Relaxed structures: Ag2InSn

In Ag2InSn, every Ag atom was replaced by Cu, Pd or Au. Each began in the structure of Ag2InSn, and the atoms and the lattice relaxed within its symmetry.

Cu2InSn (P4/mmm), held on the lattice of Ag2InSn, relaxed in PBEsol (GPAW):
{"group": "P4/mmm", "cell": {"a": 4.375, "c": 4.235}, "sites": [["Cu", "2e", 0, 0.5, 0.5], ["In", "1a", 0, 0, 0], ["Sn", "1c", 0.5, 0.5, 0]]}
